Relaxed structures: KNaNb2O6

In KNaNb2O6, one O atom in 24 (site 1 of 6) was replaced by N or Cl. All runs used one cell of 40 atoms, in which the atoms and the lattice relaxed.

KNaNb2O6 (Pm), relaxed in r2SCAN:
{"group": "Pm", "cell": {"a": 4.049, "b": 3.941, "c": 7.98, "beta": 90.42}, "sites": [["K", "1a", 0.9978, 0, 0.0019], ["Na", "1a", 0.051, 0, 0.4935], ["Nb", "1b", 0.5124, 0.5, 0.7438], ["Nb", "1b", 0.516, 0.5, 0.2497], ["O", "1a", 0.4661, 0, 0.7586], ["O", "1a", 0.4701, 0, 0.2674], ["O", "1b", 0.4625, 0.5, 0.5094], ["O", "1b", 0.4795, 0.5, 0.0121], ["O", "1b", 0.9702, 0.5, 0.7534], ["O", "1b", 0.9738, 0.5, 0.266]]}

KNaNb2O6 (Pm), relaxed in PBEsol:
{"group": "Pm", "cell": {"a": 4.02, "b": 3.938, "c": 7.961, "beta": 90.31}, "sites": [["K", "1a", 0.9974, 0, 0.0018], ["Na", "1a", 0.0408, 0, 0.4942], ["Nb", "1b", 0.5102, 0.5, 0.7448], ["Nb", "1b", 0.5128, 0.5, 0.2499], ["O", "1a", 0.4691, 0, 0.7586], ["O", "1a", 0.4717, 0, 0.2667], ["O", "1b", 0.4665, 0.5, 0.509], ["O", "1b", 0.4798, 0.5, 0.0112], ["O", "1b", 0.9743, 0.5, 0.7543], ["O", "1b", 0.9768, 0.5, 0.2652]]}

N substituting for O (site 1 of 6) in KNaNb2O6 (Pm), 1 in 24, spin-polarized, relaxed in r2SCAN:
40
Lattice="8.1366 0 0.001 4.0683 -7.9153 0.0005 -4.0138 0 -7.9449" pbc="T T T"
O -1.872 0 -6.078
O 2.2 0 -6.084
O 0.164 -5.932 -5.976
O 4.232 -5.935 -5.975
O 2.205 -3.956 -5.953
O 6.273 -3.959 -5.952
O 0.163 -1.98 -5.975
O 4.232 -1.983 -5.976
Nb 2.013 -5.946 -5.929
Nb 6.082 -5.948 -5.909
Nb 2.014 -1.967 -5.909
Nb 6.081 -1.969 -5.928
O 2.216 -6.043 -4.036
O 6.279 -6.035 -4.047
O 2.211 -1.881 -4.048
O 6.284 -1.872 -4.036
Na 3.9 -3.958 -3.931
Na 7.968 -3.957 -3.931
Na -0.102 0 -3.924
Na 3.901 0 -3.882
O 6.255 -3.984 -2.203
O 2.186 -3.931 -2.204
O 4.21 -5.883 -2.102
O 8.24 -5.873 -2.108
O 0.142 -2.033 -2.102
O 4.172 -2.043 -2.108
O 2.166 0 -2.058
N 6.237 0 -2.096
Nb 6.049 -5.932 -1.987
Nb 10.098 -5.896 -2.004
Nb 1.981 -1.984 -1.987
Nb 6.03 -2.019 -2.005
O 6.19 -5.894 -0.07
O 10.257 -5.928 -0.102
O 2.122 -2.022 -0.071
O 6.189 -1.987 -0.103
K 4.064 -3.962 -0.007
K 8.132 -3.954 -0.006
K 0.022 0 -0.03
K 4.067 0 -0.031

N substituting for O (site 1 of 6) in KNaNb2O6 (Pm), 1 in 24, spin-polarized, relaxed in PBEsol:
40
Lattice="8.0668 0 0.0083 4.0334 -7.907 0.0041 -3.9864 0 -7.942" pbc="T T T"
O -1.872 0 -6.067
O 2.167 0 -6.079
O 0.139 -5.925 -5.981
O 4.172 -5.928 -5.98
O 2.17 -3.951 -5.95
O 0.139 -1.979 -5.984
O 4.173 -1.982 -5.977
Nb 2.002 -5.938 -5.933
Nb 6.036 -5.942 -5.903
O 6.204 -3.956 -5.946
Nb 2.002 -1.965 -5.907
Nb 6.035 -1.969 -5.929
O 2.179 -6.03 -4.031
O 6.199 -6.026 -4.036
O 2.166 -1.881 -4.04
O 6.212 -1.877 -4.027
Na 3.907 -3.955 -3.912
Na 7.941 -3.952 -3.908
Na -0.068 0 -3.912
Na 3.903 0 -3.869
O 6.188 -3.979 -2.192
O 2.155 -3.928 -2.196
O 4.155 -5.88 -2.088
O 8.154 -5.874 -2.095
O 0.122 -2.027 -2.092
O 4.121 -2.033 -2.099
O 2.139 0 -2.055
N 6.173 0 -2.097
Nb 6.009 -5.923 -1.98
Nb 10.027 -5.907 -1.993
Nb 1.976 -1.984 -1.984
Nb 5.994 -2 -1.997
O 6.134 -5.891 -0.059
O 10.168 -5.926 -0.086
O 2.101 -2.016 -0.063
O 6.135 -1.981 -0.09
K 4.033 -3.956 -0.009
K 8.067 -3.951 -0.004
K 0.026 0 -0.031
K 4.033 0 -0.028

Cl substituting for O (site 1 of 6) in KNaNb2O6 (Pm), 1 in 24, relaxed in r2SCAN:
40
Lattice="7.8572 0 0.0268 3.9287 -8.4328 -0.0339 -3.9012 -0.0457 -7.8972" pbc="T T T"
O 2.026 -6.452 -7.9
K 0.083 -4.303 -7.876
K 3.968 -4.303 -7.864
Nb 5.948 -6.5 -5.954
O 5.948 -4.167 -6.005
O 2.02 -4.119 -5.954
O 5.948 -8.346 -5.899
Nb 2.02 -6.52 -5.903
O 0.056 -6.264 -5.928
O 3.983 -6.265 -5.915
Nb 2.02 -2.298 -5.945
Nb 5.947 -2.324 -5.922
O 0.049 -2.029 -5.917
O 3.989 -2.029 -5.904
O 2.019 -8.351 -5.727
Na 0.166 -0.326 -4.171
Na 3.857 -0.321 -4.157
Na 4.07 -4.492 -4.121
Na 7.812 -4.49 -4.107
O 5.94 -6.215 -3.977
O 2.014 -5.949 -3.998
O 5.941 -2.396 -3.954
O 2.013 -2.016 -3.975
Cl 9.863 -8.389 -2.444
O 5.931 -8.392 -2.103
Nb 5.932 -6.424 -2.02
O 3.968 -6.172 -2.023
O 7.899 -6.173 -2.011
Nb 2.006 -5.893 -2.045
Nb 5.933 -2.473 -2.003
O 0.037 -2.166 -2.018
O 3.973 -2.165 -2.005
Nb 2.005 -1.984 -2.009
O 5.933 -4.311 -1.914
O 2.004 -4.045 -1.929
O 9.856 -6.278 -0.039
O 5.927 -2.079 -0.033
O 1.999 -1.959 -0.015
K 0.001 -0.021 -0.031
K 3.997 -0.02 -0.018

Cl substituting for O (site 1 of 6) in KNaNb2O6 (Pm), 1 in 24, relaxed in PBEsol:
40
Lattice="7.8483 -0.0002 0.0272 3.9245 -8.3651 -0.0252 -3.8972 -0.0373 -7.8892" pbc="T T T"
O 2.023 -6.401 -7.887
K 0.08 -4.256 -7.859
K 3.967 -4.257 -7.845
O 2.016 -4.095 -5.953
O 5.941 -4.143 -5.996
O 5.94 -8.288 -5.898
Nb 2.016 -6.454 -5.893
Nb 5.941 -6.426 -5.94
O 0.055 -6.214 -5.921
O 3.977 -6.215 -5.908
Nb 2.016 -2.261 -5.934
Nb 5.94 -2.285 -5.909
O 0.048 -2.01 -5.907
O 3.984 -2.01 -5.894
O 2.015 -8.299 -5.721
Na 0.179 -0.267 -4.171
Na 3.842 -0.267 -4.159
Na 4.049 -4.412 -4.114
Na 7.822 -4.412 -4.101
O 5.933 -6.191 -3.967
O 2.01 -5.916 -3.988
O 2.009 -2.015 -3.968
O 5.933 -2.389 -3.942
Cl 9.853 -8.326 -2.44
O 5.928 -8.33 -2.086
Nb 5.928 -6.365 -2.005
O 3.964 -6.132 -2.014
O 7.89 -6.132 -2
Nb 2.004 -5.858 -2.03
Nb 5.928 -2.445 -1.993
O 0.036 -2.14 -2.01
O 3.969 -2.14 -1.996
Nb 2.004 -1.964 -2
O 5.927 -4.285 -1.899
O 2.003 -4.012 -1.925
O 9.845 -6.235 -0.039
O 5.92 -2.062 -0.032
O 1.996 -1.955 -0.01
K -0.002 -0.021 -0.028
K 3.995 -0.021 -0.014
